TaNbCo4 (P-3m1)

The starting structure is that of TiTaFe4 (P-3m1), with Fe replaced by Co, and Ti replaced by Nb.

Method
VASP relaxed the atoms and the lattice in PBE, with PBE PAW potentials (Co, Nb_pv, Ta_pv), a 520 eV cutoff, Gaussian smearing of 0.1 eV and 7×7×4 k-points along the computed cell's own vectors. The spins are collinear and spin–orbit coupling is left out, so no moment has an orbital part. An atom's moment is the part within a sphere round it, so the atoms' moments needn't add up to the cell's. In a test, such moments on V to Ni lay typically 0.2 to 0.4 μB from measured ordered moments. In a test, a search of spin orders like the one below ended with antiparallel spins for three in four known antiferromagnets, and with parallel ones for seven in eight ferromagnets.

Computing times, on virtual CPUs of a shared Intel Xeon server
Method | k-points | Work | Runs | Total CPU time
PBE (VASP) | 7×7×4 | 1 cell of 12 atoms, relaxed | 7 | 9.4 h
A total includes any relaxation, mostly from another method's geometry, and further runs for band edges, spin states, other properties or references, whose cells and meshes can differ.

The PBE formation energy is against the pure elements, each relaxed by the same method, and has no fitted corrections. In a test on known compounds, such values lay typically 0.05 eV per atom from measured enthalpies, and over 0.18 in one case of ten. It doesn't show whether the crystal is stable against other compounds.

Structure
The crystal is trigonal, P-3m1 (No. 164), with a = 4.774 Å, c = 7.739 Å. These and the sites are of the conventional cell, and the computed one has 12 atoms.

Element | Site | Position | Spin moment in PBE (μB)
Co | 1b | 0, 0, 1/2 | 0.79
Co | 1a | 0, 0, 0 | 0.85
Co | 6i | 0.3374, 0.1687, 0.2519 | 0.44
Nb | 2d | 1/3, 2/3, 0.0630 | −0.05
Ta | 2d | 1/3, 2/3, 0.4350 | −0.06

Results
Property | Method and value
Net spin moment of the 12-atom cell | PBE gives 4.01 μB
Formation energy | PBE gives −0.185 eV/atom
Volume | PBE gives 12.73 Å³ per atom

In PBE the state given has parallel spins, and no gap or one of under 0.1 eV. Its spins started with sizes of 2.5 μB on Co. The crystal was first relaxed from a start with parallel spins, and two other patterns of signs were then tried at that geometry. The first state is the one given. The nearest other had no atom with a moment of 0.1 μB or more, with a net moment of 0.00 μB for this cell, and lay 5 meV per atom of Co above it. So small a difference leaves the true order open. The relaxation kept the symmetry of the atoms and their starting spins. Any distortions of under 0.02 Å were then averaged out.